Computed properties of Ta2IrNi (P4/mmm)

This crystal was derived from Ta2IrRh (P4/mmm) by replacing Rh by Ni.

Our DFT code relaxed the cell in r2SCAN, with our DFT code's soft PAW datasets, plane waves to 500 eV, Gaussian smearing of 0.1 eV. A copy was also relaxed with the hybrid HSE06 (our DFT code) and PBEsol (our DFT code).

Computing times, on virtual CPUs of a shared Intel Xeon server
Method | k-points | One run
r2SCAN (our DFT code) | 10×10×10 | 68 s on 1 CPU
PBEsol (our DFT code) | 10×10×10 | 34 s on 1 CPU
OFR2 (VASP) | 10×10×10 | not given
r2SCAN (our DFT code, second run) | 10×10×10 | 29 s on 1 CPU
HSE06 (our DFT code) | 8×8×8 | 37 s on 4 CPUs
RPA@r2SCAN (VASP) | n/a | not given
PBEsol+DMFT (w2dynamics) | 14×14×14 | not given
One run is the wall time to compute the 4-atom cell from scratch, at fixed geometry with those k-points, plus any analysis of its bands, orbitals and charges, which differs between methods. The RPA's time for a cell covers about twenty starts of its program, on the primitive cell and several k-meshes, which count as one run. DMFT's k-points and times are for primitive cells, which can have fewer atoms, and one run covers its bands and all the iterations of its loop.

The properties listed below are for a state with no moment on Ni. HSE06 tends to make a metal's bands too wide and its moments too large, so a GGA is often nearer to measurement. The density of states is a broadened average over interpolated bands, and can be 20% or more from the value at the Fermi level itself.

Property | r2SCAN | HSE06 | PBEsol
Formation energy (eV/atom) | −0.409 | −0.422 | −0.396
Volume per atom (Å³) | 14.97 | 14.91 | 14.76
Bulk modulus (GPa) | n/a | 260 | 261
Density of states at E_F (states/eV per atom) | 0.68 | 0.55 | 0.71
Shear modulus (GPa) | n/a | 94 | 93
Highest phonon at Γ (cm⁻¹) | 217 | 221 | 216

It has no band gap in r2SCAN. It has none in HSE06 either. The machine-learned potential PET-OMat-S disagrees on the shear modulus, giving 61 GPa. Dynamical mean-field theory (PBEsol+DMFT in w2dynamics; U = 8.5 eV and J = 0.93 eV on Ni d) describes the paramagnet at 600 K. Such results depend on U and J. The paramagnet is a Fermi liquid. It has a mass enhancement of 1.1 and no large unscreened d moment.

At 0 K, r2SCAN finds no imaginary vibration at the zone centre. The RPA's numerical error is about 5 meV per atom in a crystal with a clear gap and 15 in one without, or at times three times that, so it doesn't resolve smaller differences. Its formation energies count from magnetic elements whose own energies can be 0.1 to 0.2 eV per atom off. In RPA@r2SCAN (VASP), at the r2SCAN geometry, this crystal's formation energy from the elements is −0.395 eV/atom.

{"space_group": "P4/mmm (No. 123)", "abc_angstrom": [3.934, 3.934, 3.87], "angles": [90, 90, 90], "sites": [["Ni", "1a", 0, 0, 0], ["Ta", "2e", 0, 0.5, 0.5], ["Ir", "1c", 0.5, 0.5, 0]]}